Relaxed structures: Co6BSiGe

In Co6BSiGe, the spins of the Co atoms were started parallel, alternating in sign from one plane of Co to the next, or absent. The atoms, the lattice and the sizes of the moments relaxed in each state.

Co6BSiGe (P-6), spins ferromagnetic, relaxed in PBEsol (VASP):
{"group": "P-6", "cell": {"a": 6.276, "c": 2.653}, "sites": [["B", "1b", 0, 0, 0.5], ["Co", "3j", 0.001, 0.7582, 0], ["Co", "3k", 0.0096, 0.3916, 0.5], ["Ge", "1e", "2/3", "1/3", 0], ["Si", "1c", "1/3", "2/3", 0]]}

Co6BSiGe (P-6), spins ferromagnetic, relaxed in r2SCAN (GPAW) (doubtful):
{"group": "P-6", "cell": {"a": 6.282, "c": 2.736}, "sites": [["B", "1b", 0, 0, 0.5], ["Co", "3j", 0.0005, 0.757, 0], ["Co", "3k", 0.0108, 0.395, 0.5], ["Ge", "1e", "2/3", "1/3", 0], ["Si", "1c", "1/3", "2/3", 0]]}

Co6BSiGe (P-6), no spin, relaxed in PBEsol (VASP):
{"group": "P-6", "cell": {"a": 6.297, "c": 2.608}, "sites": [["B", "1b", 0, 0, 0.5], ["Co", "3j", 0.0008, 0.7577, 0], ["Co", "3k", 0.0096, 0.3897, 0.5], ["Ge", "1e", "2/3", "1/3", 0], ["Si", "1c", "1/3", "2/3", 0]]}

Co6BSiGe (P-6), no spin, relaxed in r2SCAN (GPAW):
{"group": "P-6", "cell": {"a": 6.322, "c": 2.617}, "sites": [["B", "1b", 0, 0, 0.5], ["Co", "3j", 0.0009, 0.7585, 0], ["Co", "3k", 0.0095, 0.3909, 0.5], ["Ge", "1e", "2/3", "1/3", 0], ["Si", "1c", "1/3", "2/3", 0]]}
